Computed properties of NaC2N2Br (C2/m)

NaC2N2Br was modelled from KC2N2I (C2/m) by replacing I by Br, then replacing K by Na.

Method
PBEsol: plane-wave DFT (our DFT code), gave the structure
HSE06: hybrid DFT (VASP), relaxed for itself
PET-MAD-S 1.6: machine-learned potential, relaxed for itself

Computing times, on virtual CPUs of a shared AMD EPYC server
Method | k-points | One run
PBEsol (our DFT code) | 7×7×3 | 12 s on 1 CPU
r2SCAN (VASP) | 7×7×3 | not given
TASK (VASP) | 7×7×3 | not given
M08-HX (VASP) | 4×4×2 | not given
HSE06 (VASP) | 4×4×2 | not given
RPA@r2SCAN (VASP) | n/a | not given
PET-MAD-S 1.6 | n/a | under 1 s on 1 CPU
One run is the wall time to compute the 6-atom cell from scratch, at fixed geometry with those k-points, plus any analysis of its bands, orbitals and charges, which differs between methods. Semilocal runs correct the energies, forces and stresses of HSE06 (VASP) for a coarse k-mesh, and a single run's time leaves them out. The RPA's time for a cell covers about twenty starts of its program, on the primitive cell and several k-meshes, which count as one run.

A machine-learned potential finds that this structure, once disturbed, distorts and gains at least 10 meV per atom. The formation energy's elemental references include the Br2 molecule and diamond-cubic C. The HSE06 k-mesh is coarse, which can put its gap about 0.05 eV off.

Structure
The crystal is monoclinic (C2/m). Its primitive cell in extended XYZ format, in Å:
6
Lattice="3.2398 1.9775 -0.0014 3.2398 -1.9775 -0.0014 0.2976 0 -8.5671" pbc="T T T"
C 2.568 0 -2.364
C 4.209 0 -6.206
N 2.133 0 -1.277
N 4.644 0 -7.293
Na 0 0 0
Br 3.389 0 -4.285

Properties
Method | Band gap (eV) | Formation energy (eV/atom) | Volume per atom (Å³) | Bulk modulus (GPa)
PBEsol | 4.77 | 0.155 | 18.30 | 18
HSE06 | 6.31 | 0.148 | 19.41 | n/a
PET-MAD-S 1.6 | n/a | 0.044 | 18.87 | n/a

In PBEsol the gap is indirect; the valence edge is mainly Br p; the conduction edge is mainly C p and N p. M08-HX typically makes a semiconductor's gap 2.1 eV too wide. The hybrid M08-HX in the program VASP disagrees on the band gap, giving 8.75 eV. The hybrid HSE06 in our DFT code has no result, as its relaxation didn't settle in 14 steps.

Stability
At 0 K, PBEsol finds it unstable, with imaginary vibration at the zone centre (down to 112i cm⁻¹). In PBEsol it is unstable against its elements. The RPA's numerical error is about 5 meV per atom in a crystal with a clear gap and 15 in one without, or at times three times that, so it doesn't resolve smaller differences. In RPA@r2SCAN (VASP), at the PBEsol geometry and so with some strain energy, this crystal's formation energy from the elements is 0.063 eV/atom.